Trigonal CsLaS2O8 from first principles

This crystal was modelled from RbScS2O8 (P-3m1) by replacing Rb by Cs, then replacing Sc by La.

We optimised the atoms and lattice with plane-wave r2SCAN in our DFT code, keeping the symmetry. For comparison we relaxed it with the hybrid HSE06 (VASP) and PBEsol (our DFT code).

Computing times, on virtual CPUs of a shared AMD EPYC server
Method | k-points | One run
r2SCAN (our DFT code) | 6×6×3 | 33 s on 1 CPU
PBEsol (our DFT code) | 6×6×3 | 25 s on 1 CPU
r2SCAN+D3(BJ)-ATM (our DFT code) | 6×6×3 | 20 s on 1 CPU
RS-DDH (our DFT code) | 3×3×2 | 41 s on 1 CPU
HSE06 (VASP) | 3×3×2 | not given
One run is the wall time to compute the 12-atom cell from scratch, at fixed geometry with those k-points, plus any analysis of its bands, orbitals and charges, which differs between methods. One run of RS-DDH (our DFT code) leaves out the run for its permittivity. Semilocal runs correct the energies, forces and stresses of HSE06 (VASP) for a coarse k-mesh, and a single run's time leaves them out.

The formation energy's elemental references include the S8 molecule. The HSE06 k-mesh is coarse, which can put its gap about 0.05 eV off.

Property | r2SCAN | HSE06 | PBEsol
Band gap (eV) | 5.36 | 6.88 | 4.85
Formation energy (eV/atom) | −2.249 | −2.274 | −2.175
Volume per atom (Å³) | 19.96 | 20.19 | 19.78
Mean static permittivity | 6.7 | n/a | 7.9
Bulk modulus (GPa) | n/a | n/a | 21
Long-wavelength refractive index | 1.53 | n/a | 1.57

In r2SCAN the gap is nearly direct; the valence edge is mainly O p; the conduction edge is mainly La f. The hybrid RS-DDH in our DFT code disagrees on the band gap, giving 9.08 eV.

At 0 K, r2SCAN finds it unstable, with imaginary vibration at the zone centre (down to 46i cm⁻¹).

data_CsLaS2O8
_symmetry_space_group_name_H-M 'P-3m1'
_symmetry_Int_Tables_number 164
_cell_length_a 5.64
_cell_length_b 5.64
_cell_length_c 8.698
_cell_angle_alpha 90
_cell_angle_beta 90
_cell_angle_gamma 120
loop_
_atom_site_label
_atom_site_fract_x
_atom_site_fract_y
_atom_site_fract_z
O1 0.3333 0.6667 0.1007
O2 0.191 0.382 0.3288
S1 0.3333 0.6667 0.2671
La1 0 0 0.5
Cs1 0 0 0

La has 6 O at 2.39 Å; S has 4 O at 1.45 to 1.49 Å.